Computed properties of Fe8Ag (I4/mmm)

This crystal was derived from Fe8Zn (I4/mmm) by replacing Zn by Ag.

Method
VASP relaxed the cell in r2SCAN, with PBE PAW potentials (Fe, Ag), a 450 eV cutoff, Gaussian smearing of 0.1 eV. A copy was also relaxed with PBEsol (GPAW) and the machine-learned potential PET-OMat-S.

Computing times, on virtual CPUs of a shared Intel Xeon server
Method | k-points | One run
r2SCAN (VASP) | 12×12×12 | not given
r2SCAN (GPAW) | 12×12×12 | 24 min on 8 CPUs
PBEsol (GPAW) | 12×12×12 | 11 min on 8 CPUs
PET-OMat-S | n/a | under 1 s on 1 CPU
PBEsol+DMFT (w2dynamics) | 12×12×12 | not given
One run is the wall time to compute the 9-atom cell from scratch, at fixed geometry with those k-points, plus any analysis of its bands, orbitals and charges, which differs between methods. DMFT's k-points and times are for primitive cells, which can have fewer atoms, and one run covers its bands and all the iterations of its loop.

r2SCAN tends to overstate a metal's moments. The density of states is a broadened average over interpolated bands, and can be 20% or more from the value at the Fermi level itself. The spins were started parallel, and another order may lie lower.

Structure
data_Fe8Ag
_symmetry_space_group_name_H-M 'I4/mmm'
_symmetry_Int_Tables_number 139
_cell_length_a 8.679
_cell_length_b 8.679
_cell_length_c 2.98
_cell_angle_alpha 90
_cell_angle_beta 90
_cell_angle_gamma 90
loop_
_atom_site_label
_atom_site_fract_x
_atom_site_fract_y
_atom_site_fract_z
Fe1 0.325 0.325 0
Fe2 0 0.3359 0
Ag1 0 0 0

Properties
Property | r2SCAN | PBEsol | PET-OMat-S
Formation energy (eV/atom) | 0.120 | 0.174 | 0.163
Spin moment per atom (μB) | 2.45 | 2.19 | n/a
Volume per atom (Å³) | 12.47 | 11.96 | 12.36
Bulk modulus (GPa) | n/a | n/a | 139
Density of states at E_F (states/eV per atom) | 0.65 | 1.02 | n/a

It has no band gap in r2SCAN, and the states at the Fermi level are mainly Fe d. Dynamical mean-field theory (PBEsol+DMFT in w2dynamics; U = 6.6 eV and J = 0.82 eV on Fe d) describes the paramagnet at 600 K. Such results depend on U and J. The paramagnet is a bad metal, in which d electrons of Fe scatter too strongly to form quasiparticles, so it has no mass enhancement. It has unscreened d moments of up to 2.1 μB.

Stability
At 0 K, PET-OMat-S finds no imaginary vibration in a supercell of 18 atoms. In r2SCAN it is unstable against its elements.